Relaxed structures: HfSnSe4

In HfSnSe4 at 4 GPa, every Hf atom was replaced by Ti or Zr. Each began in the structure of HfSnSe4, and the atoms and the lattice relaxed at 4 GPa within its symmetry.

TiSnSe4 (P2/m), at 4 GPa, relaxed in PBE+D3(BJ) (VASP):
{"group": "P2/m", "cell": {"a": 5.547, "b": 3.586, "c": 6.5, "beta": 90.05}, "sites": [["Se", "2m", 0.2724, 0, 0.6527], ["Se", "2n", 0.2814, 0.5, 0.1902], ["Sn", "1a", 0, 0, 0], ["Ti", "1f", 0, 0.5, 0.5]]}

ZrSnSe4 (P2/m), at 4 GPa, relaxed in PBE+D3(BJ) (VASP):
{"group": "P2/m", "cell": {"a": 5.695, "b": 3.706, "c": 6.57, "beta": 91.98}, "sites": [["Se", "2m", 0.2824, 0, 0.6651], ["Se", "2n", 0.2785, 0.5, 0.1769], ["Sn", "1a", 0, 0, 0], ["Zr", "1f", 0, 0.5, 0.5]]}
